Relaxed structures: Ga3NPAs

Films of Ga3NPAs with (11-20) faces were cut to different thicknesses. Each has the bulk's composition, and bare surfaces. Indices refer to the conventional cell of the ordered crystal (P3m1). The in-plane lattice was held at the bulk's, and all atoms relaxed.

Ga3NPAs (P3m1), relaxed in PBE (Quantum ESPRESSO):
{"group": "P3m1", "cell": {"a": 3.738, "c": 9.227}, "sites": [["As", "1a", 0, 0, 0.765], ["Ga", "1a", 0, 0, 0.0341], ["Ga", "1b", "1/3", "2/3", 0.3045], ["Ga", "1c", "2/3", "1/3", 0.6552], ["N", "1b", "1/3", "2/3", 0.0906], ["P", "1c", "2/3", "1/3", 0.4007]]}

The (11-20) surface of Ga3NPAs (P3m1), 3.7 Å film, relaxed in PBE (Quantum ESPRESSO):
12
Lattice="9.2274 0 0 0 6.474 0 0 0 14.8714" pbc="T T F"
As 2.142 3.235 6.049
P 5.342 5.764 6.149
Ga 3.219 5.235 7.056
N 8.287 1.243 7.202
Ga 9.201 2.908 7.2
Ga 6.411 1.036 7.325
Ga 6.411 4.273 7.546
N 8.287 4.48 7.669
Ga 9.201 6.145 7.671
Ga 3.219 1.998 7.815
P 5.342 2.527 8.723
As 2.142 6.472 8.822

The (11-20) surface of Ga3NPAs (P3m1), 5.6 Å film, relaxed in PBE (Quantum ESPRESSO):
18
Lattice="9.2274 0 0 0 6.474 0 0 0 16.7428" pbc="T T F"
As 2.124 3.135 6.05
P 5.635 5.341 6.184
Ga 3.307 5.2 6.634
Ga 6.454 0.961 6.796
N 8.315 1.275 6.844
Ga 9.043 3.061 6.964
As 2.201 0.074 8.371
Ga 8.935 0.093 8.371
P 5.303 2.343 8.371
Ga 2.907 2.43 8.371
N 8.363 4.413 8.371
Ga 6.347 4.493 8.371
Ga 9.043 3.061 9.779
Ga 6.454 0.961 9.947
N 8.315 1.275 9.899
Ga 3.307 5.2 10.109
P 5.635 5.341 10.559
As 2.124 3.135 10.693

The (11-20) surface of Ga3NPAs (P3m1), 7.5 Å film, relaxed in PBE (Quantum ESPRESSO):
24
Lattice="9.2274 0 0 0 6.474 0 0 0 18.6142" pbc="T T F"
As 2.09 3.129 5.976
P 5.628 5.365 6.118
Ga 3.309 5.141 6.661
Ga 6.472 0.925 6.895
N 8.322 1.273 7.06
Ga 9.112 3.042 7.169
Ga 3.034 2.304 8.14
Ga 6.355 4.452 8.231
As 2.196 0.024 8.36
Ga 8.942 0.015 8.396
P 5.391 2.303 8.402
N 8.353 4.398 8.408
N 8.353 1.161 10.206
Ga 8.942 3.252 10.218
P 5.391 5.54 10.212
As 2.196 3.261 10.255
Ga 6.355 1.215 10.383
Ga 3.034 5.541 10.475
Ga 9.112 6.279 11.445
N 8.322 4.51 11.554
Ga 6.472 4.162 11.719
Ga 3.309 1.904 11.953
P 5.628 2.128 12.497
As 2.09 6.366 12.638
